Relaxed structures: Ge2SiC

In Ge2SiC, one Si atom in 8 was replaced by Al, P or Sb. All runs used one cell of 32 atoms, in which the atoms and the lattice relaxed.

Al substituting for Si in Ge2SiC (P-4m2), 1 in 8, relaxed in r2SCAN (VASP):
{"group": "I-42m", "cell": {"a": 10.046, "c": 10.447}, "sites": [["Al", "2b", 0, 0, 0.5], ["C", "16j", 0.0006, 0.252, 0.7535], ["Ge", "8i", 0.124, 0.124, 0.6521], ["Ge", "8i", 0.1266, 0.1266, 0.1426], ["Ge", "16j", 0.1229, 0.3742, 0.3567], ["Si", "2a", 0, 0, 0], ["Si", "4c", 0, 0.5, 0], ["Si", "8i", 0.2464, 0.2464, 0.4996]]}

Al substituting for Si in Ge2SiC (P-4m2), 1 in 8, relaxed in PBEsol (GPAW):
{"group": "I-42m", "cell": {"a": 10.023, "c": 10.499}, "sites": [["Al", "2b", 0, 0, 0.5], ["C", "16j", 0.0003, 0.2521, 0.7541], ["Ge", "8i", 0.1236, 0.1236, 0.6546], ["Ge", "8i", 0.1272, 0.1272, 0.1431], ["Ge", "16j", 0.1226, 0.3741, 0.3556], ["Si", "2a", 0, 0, 0], ["Si", "4c", 0, 0.5, 0], ["Si", "8i", 0.2452, 0.2452, 0.4994]]}

P substituting for Si in Ge2SiC (P-4m2), 1 in 8, relaxed in r2SCAN (VASP):
{"group": "I-42m", "cell": {"a": 10.12, "c": 10.243}, "sites": [["C", "16j", 0.001, 0.2485, 0.2513], ["Ge", "8i", 0.1252, 0.1252, 0.1448], ["Ge", "8i", 0.1262, 0.1262, 0.6446], ["Ge", "16j", 0.1248, 0.3747, 0.8552], ["P", "2b", 0, 0, 0.5], ["Si", "2a", 0, 0, 0], ["Si", "4c", 0, 0.5, 0], ["Si", "8i", 0.2498, 0.2498, 0.9987]]}

P substituting for Si in Ge2SiC (P-4m2), 1 in 8, relaxed in PBEsol (GPAW):
{"group": "I-42m", "cell": {"a": 10.113, "c": 10.264}, "sites": [["C", "16j", 0.001, 0.2486, 0.2514], ["Ge", "8i", 0.1252, 0.1252, 0.1459], ["Ge", "8i", 0.1263, 0.1263, 0.6452], ["Ge", "16j", 0.1246, 0.3746, 0.8541], ["P", "2b", 0, 0, 0.5], ["Si", "2a", 0, 0, 0], ["Si", "4c", 0, 0.5, 0], ["Si", "8i", 0.2496, 0.2496, 0.9987]]}

Sb substituting for Si in Ge2SiC (P-4m2), 1 in 8, relaxed in r2SCAN (VASP):
{"group": "I-42m", "cell": {"a": 10.198, "c": 10.353}, "sites": [["C", "16j", 0.0006, 0.2518, 0.7534], ["Ge", "8i", 0.1248, 0.1248, 0.1423], ["Ge", "8i", 0.1349, 0.1349, 0.6567], ["Ge", "16j", 0.1225, 0.3741, 0.357], ["Sb", "2b", 0, 0, 0.5], ["Si", "2a", 0, 0, 0], ["Si", "4c", 0, 0.5, 0], ["Si", "8i", 0.2496, 0.2496, 0.9992]]}

Sb substituting for Si in Ge2SiC (P-4m2), 1 in 8, relaxed in PBEsol (GPAW):
{"group": "I-42m", "cell": {"a": 10.184, "c": 10.366}, "sites": [["C", "16j", 0.0002, 0.2518, 0.7535], ["Ge", "8i", 0.125, 0.125, 0.1434], ["Ge", "8i", 0.1347, 0.1347, 0.6574], ["Ge", "16j", 0.1226, 0.3741, 0.3558], ["Sb", "2b", 0, 0, 0.5], ["Si", "2a", 0, 0, 0], ["Si", "4c", 0, 0.5, 0], ["Si", "8i", 0.2497, 0.2497, 0.999]]}
